Relaxed structures: TaRuCoAl

Films of TaRuCoAl with (110) faces were cut to different thicknesses. Each has the bulk's composition, and bare surfaces. The in-plane lattice was held at the bulk's, and all atoms relaxed.

The (110) surface of TaRuCoAl (P4mm), 4.4 Å film, relaxed in PBE (GPAW):
8
Lattice="5.8432 0 0 0 4.3945 0 0 0 15.1945" pbc="T T F"
Al 2.944 2.197 6.396
Ta 5.827 2.197 6.503
Ru 1.475 0 6.635
Co 4.362 0 6.731
Co 4.362 2.197 8.463
Ru 1.475 2.197 8.56
Ta 5.827 0 8.692
Al 2.944 0 8.799

The (110) surface of TaRuCoAl (P4mm), 6.6 Å film, relaxed in PBE (GPAW):
12
Lattice="5.8432 0 0 0 4.3945 0 0 0 17.389" pbc="T T F"
Al 2.967 2.197 6.391
Ta 5.838 2.197 6.484
Ru 1.503 0 6.62
Co 4.324 0 6.7
Al 2.939 0 8.695
Ta 5.789 0 8.695
Ru 1.453 2.197 8.695
Co 4.381 2.197 8.695
Co 4.324 0 10.689
Ru 1.503 0 10.769
Ta 5.838 2.197 10.905
Al 2.967 2.197 10.998

The (110) surface of TaRuCoAl (P4mm), 8.8 Å film, relaxed in PBE (GPAW):
16
Lattice="5.8432 0 0 0 4.3945 0 0 0 19.5835" pbc="T T F"
Al 2.959 2.197 6.387
Ta 5.84 2.197 6.467
Ru 1.513 0 6.647
Co 4.311 0 6.72
Co 4.378 2.197 8.635
Ta 5.793 0 8.662
Ru 1.467 2.197 8.683
Al 2.956 0 8.758
Al 2.956 2.197 10.826
Ru 1.467 0 10.9
Co 4.378 0 10.949
Ta 5.793 2.197 10.922
Ru 1.513 2.197 12.936
Co 4.311 2.197 12.864
Ta 5.84 0 13.117
Al 2.959 0 13.196
